Monoclinic PdCoSn2Sb4 from first principles

The starting structure is that of FePdSb6 (C2/m), with Fe replaced by Co, and the Sb on one of its sites replaced by Sn.

VASP relaxed the atoms and the lattice in PBE, with PBE PAW potentials (Co, Pd, Sn_d, Sb), a 520 eV cutoff, Gaussian smearing of 0.1 eV and 4×4×4 k-points along the computed cell's own vectors. The spins are collinear and spin–orbit coupling is left out, so no moment has an orbital part. An atom's moment is the part within a sphere round it, so the atoms' moments needn't add up to the cell's.

Computing times, on virtual CPUs of a shared Intel Xeon server
Method | k-points | Work | Runs | Total CPU time
PBE (VASP) | 4×4×4 | 1 cell of 16 atoms, relaxed | 4 | 2.1 h
A total includes any relaxation, mostly from another method's geometry, and further runs for band edges, spin states, other properties or references, whose cells and meshes can differ.

The PBE formation energy is against the pure elements, each relaxed by the same method, and has no fitted corrections. In a test on known compounds, such values lay typically 0.05 eV per atom from measured enthalpies, and over 0.18 in one case of ten. It doesn't show whether the crystal is stable against other compounds.

The crystal is monoclinic, C2/m (No. 12), with a = 13.259 Å, b = 9.189 Å, c = 9.309 Å, β = 134.3°. These and the sites are of the conventional cell, and the computed one has 16 atoms.

Element | Site | Position | Spin moment in PBE (μB)
Co | 4e | 1/4, 1/4, 0 | 0.00
Pd | 4f | 1/4, 1/4, 1/2 | 0.00
Sn | 8j | 0.0113, 0.1596, 0.6723 | 0.00
Sb | 4i | 0.3240, 0, 0.1641 | 0.00
Sb | 4i | 0.3531, 0, 0.5057 | 0.00
Sb | 8j | 0.1574, 0.3358, 0.1482 | 0.00

Property | Method and value
Net spin moment of the 16-atom cell | PBE gives 0.00 μB
Formation energy | PBE gives −0.174 eV/atom
Volume | PBE gives 25.35 Å³ per atom

In PBE the state given has no atom with a moment of 0.1 μB or more, and no gap or one of under 0.1 eV. Its spins started with sizes of 2.5 μB on Co. The crystal was first relaxed from a start with parallel spins, and one other pattern of signs was then tried at that geometry. That ended with much the same moments as the first. An order that wasn't tried may lie lower. The relaxation kept the symmetry of the atoms and their starting spins. Any distortions of under 0.02 Å were then averaged out.